Tetragonal TlCuGa2Te4 from first principles

This crystal was derived from AgCuGa2Te4 (I-42m) by replacing Ag by Tl.

How was it computed?
Our DFT code relaxed the cell in r2SCAN, with our DFT code's soft PAW datasets, plane waves to 500 eV, Gaussian smearing of 0.1 eV. A copy was also relaxed with PBEsol (our DFT code) and the machine-learned potential PET-OMat-S.

Computing times, on virtual CPUs of a shared AMD EPYC server
Method | k-points | One run
r2SCAN (our DFT code) | 8×8×8 | 4.1 min on 2 CPUs
r2SCAN (GPAW) | 8×8×8 | not given
PBEsol (our DFT code) | 8×8×8 | 3.1 min on 1 CPU
r2SCAN+SOC (our DFT code) | 8×8×8 | 4.5 min on 4 CPUs
HSE06 (our DFT code) | 5×5×5 | 2.7 min on 6 CPUs
PET-OMat-S | n/a | under 1 s on 1 CPU
One run is the wall time to compute the 8-atom cell from scratch, at fixed geometry with those k-points, plus any analysis of its bands, orbitals and charges, which differs between methods.

A machine-learned potential finds that this structure, once disturbed, distorts and gains at least 10 meV per atom. The density of states is a broadened average over interpolated bands, and can be 20% or more from the value at the Fermi level itself.

Where are the atoms?
{"space_group": "I-42m (No. 121)", "abc_angstrom": [6.393, 6.393, 12.841], "angles": [90, 90, 90], "sites": [["Cu", "2b", 0, 0, 0.5], ["Ga", "4d", 0, 0.5, 0.25], ["Tl", "2a", 0, 0, 0], ["Te", "8i", 0.2876, 0.2876, 0.1355]]}

What does the calculation predict?
Formation energy (eV/atom): r2SCAN gives −0.187, PBEsol gives −0.088, PET-OMat-S gives −0.173
Volume per atom (Å³): r2SCAN gives 32.80, PBEsol gives 31.89, PET-OMat-S gives 34.04
Density of states at E_F (states/eV per atom): r2SCAN gives 0.50, PBEsol gives 0.55

It has no band gap in r2SCAN.

What is known of its stability?
At 0 K, PET-OMat-S finds almost no stiffness against one strain.